Relaxed structures: GeSi2N4

Biaxial strain was applied to GeSi2N4 in the (001) plane. Positive strain is tensile. Indices refer to the conventional cell of the ordered crystal (P21/m). On the hexagonal axes of the simpler crystal in which Si and Ge aren't told apart, (001) is of the type {10-10}. The atoms and the rest of the lattice relaxed, so that the only stress is the imposed one.

GeSi2N4 (P21/m), -1% biaxial strain in the (001) plane, relaxed in PBEsol (GPAW):
{"group": "P2_1/m", "cell": {"a": 7.688, "b": 2.946, "c": 7.833, "beta": 119.22}, "sites": [["Ge", "2e", 0.2329, 0.25, 0.8294], ["N", "2e", 0.0395, 0.75, 0.3411], ["N", "2e", 0.3039, 0.75, 0.986], ["N", "2e", 0.3308, 0.25, 0.3045], ["N", "2e", 0.3381, 0.25, 0.6627], ["Si", "2e", 0.1784, 0.25, 0.4119], ["Si", "2e", 0.4054, 0.75, 0.2389]]}

GeSi2N4 (P21/m), -2% biaxial strain in the (001) plane, relaxed in PBEsol (GPAW):
{"group": "P2_1/m", "cell": {"a": 7.61, "b": 2.916, "c": 7.862, "beta": 118.81}, "sites": [["Ge", "2e", 0.2327, 0.25, 0.8304], ["N", "2e", 0.0386, 0.75, 0.3446], ["N", "2e", 0.302, 0.75, 0.9874], ["N", "2e", 0.3293, 0.25, 0.3057], ["N", "2e", 0.3391, 0.25, 0.6646], ["Si", "2e", 0.1787, 0.25, 0.4161], ["Si", "2e", 0.4034, 0.75, 0.2383]]}

GeSi2N4 (P21/m), -3% biaxial strain in the (001) plane, relaxed in PBEsol (GPAW):
{"group": "P2_1/m", "cell": {"a": 7.533, "b": 2.886, "c": 7.893, "beta": 118.42}, "sites": [["Ge", "2e", 0.2322, 0.25, 0.8313], ["N", "2e", 0.0376, 0.75, 0.348], ["N", "2e", 0.2999, 0.75, 0.9886], ["N", "2e", 0.3277, 0.25, 0.3069], ["N", "2e", 0.3402, 0.25, 0.6665], ["Si", "2e", 0.1791, 0.25, 0.4204], ["Si", "2e", 0.4012, 0.75, 0.2377]]}

GeSi2N4 (P21/m), -3% biaxial strain in the (001) plane, other dimensions held, relaxed in PBEsol (GPAW):
{"group": "P2_1/m", "cell": {"a": 7.533, "b": 2.886, "c": 7.748, "beta": 118.89}, "sites": [["Ge", "2e", 0.2354, 0.25, 0.8329], ["N", "2e", 0.0357, 0.75, 0.3437], ["N", "2e", 0.3033, 0.75, 0.9901], ["N", "2e", 0.3292, 0.25, 0.3083], ["N", "2e", 0.339, 0.25, 0.6645], ["Si", "2e", 0.1757, 0.25, 0.4159], ["Si", "2e", 0.404, 0.75, 0.2418]]}
